Monoclinic WMoSTeSe2 from first principles

WMoSTeSe2 was built from WMoSSe3 (Pm; itself made from MoSe2 by substitution) by replacing 33.3% of the Se by Te in an ordered pattern.

HSE06+D3: hybrid DFT (VASP), gave the structure
r2SCAN+D3(BJ): meta-GGA DFT (VASP), relaxed for itself
PET-OMat-S+D3(BJ): machine-learned potential, relaxed for itself

Computing times, on virtual CPUs of a shared Intel Xeon server
Method | k-points | One run
HSE06+D3 (VASP) | 3×3×3 | 19 min on 16 CPUs
r2SCAN+D3(BJ) (VASP) | 5×5×5 | 5.7 min on 4 CPUs
LMBJ (VASP) | 5×5×5 | 16 min on 2 CPUs
DSH (VASP) | 3×3×3 | 19 min on 16 CPUs
PET-OMat-S+D3(BJ) | n/a | under 1 s on 1 CPU
One run is the wall time to compute the 12-atom cell from scratch, at fixed geometry with those k-points, plus any analysis of its bands, orbitals and charges, which differs between methods. One run of DSH (VASP) leaves out the run for its permittivity. Semilocal runs correct the energies, forces and stresses of HSE06+D3 (VASP) for a coarse k-mesh, and a single run's time leaves them out.

Spin-orbit coupling is left out of the properties listed below, though the crystal holds Te and W. The formation energy's elemental references include the S8 molecule. HSE06+D3 (VASP): In tests on layered crystals, this functional mostly had a layer's own lattice within 1%, but put the layers 2 to 3% too far apart. The HSE06+D3 k-mesh is coarse, which can put its gap about 0.05 eV off.

{"space_group": "Cm (No. 8)", "abc_angstrom": [11.363, 6.566, 7.643], "angles": [90, 117.23, 90], "sites": [["S", "4b", 0.4856, 0.2491, 0.2244], ["Se", "4b", 0.3412, 0.2515, 0.7571], ["Se", "2a", 0.0949, 0, 0.7657], ["Te", "2a", 0.5838, 0, 0.7275], ["Se", "2a", 0.7419, 0, 0.244], ["Te", "2a", 0.2523, 0, 0.28], ["Mo", "4b", 0.0816, 0.2505, 0.0033], ["W", "2a", 0.838, 0, 0.0057], ["W", "2a", 0.3375, 0, 0.0036]]}

At 0 K, PET-OMat-S+D3(BJ) finds no imaginary vibration in a supercell of 48 atoms.

Method | Band gap (eV) | Formation energy (eV/atom) | Volume per atom (Å³) | Bulk modulus (GPa)
HSE06+D3 | 1.41 | n/a | 21.13 | n/a
r2SCAN+D3(BJ) | 0.92 | −0.631 | 21.39 | n/a
PET-OMat-S+D3(BJ) | n/a | −0.592 | 20.66 | 51

In HSE06+D3 the gap is indirect.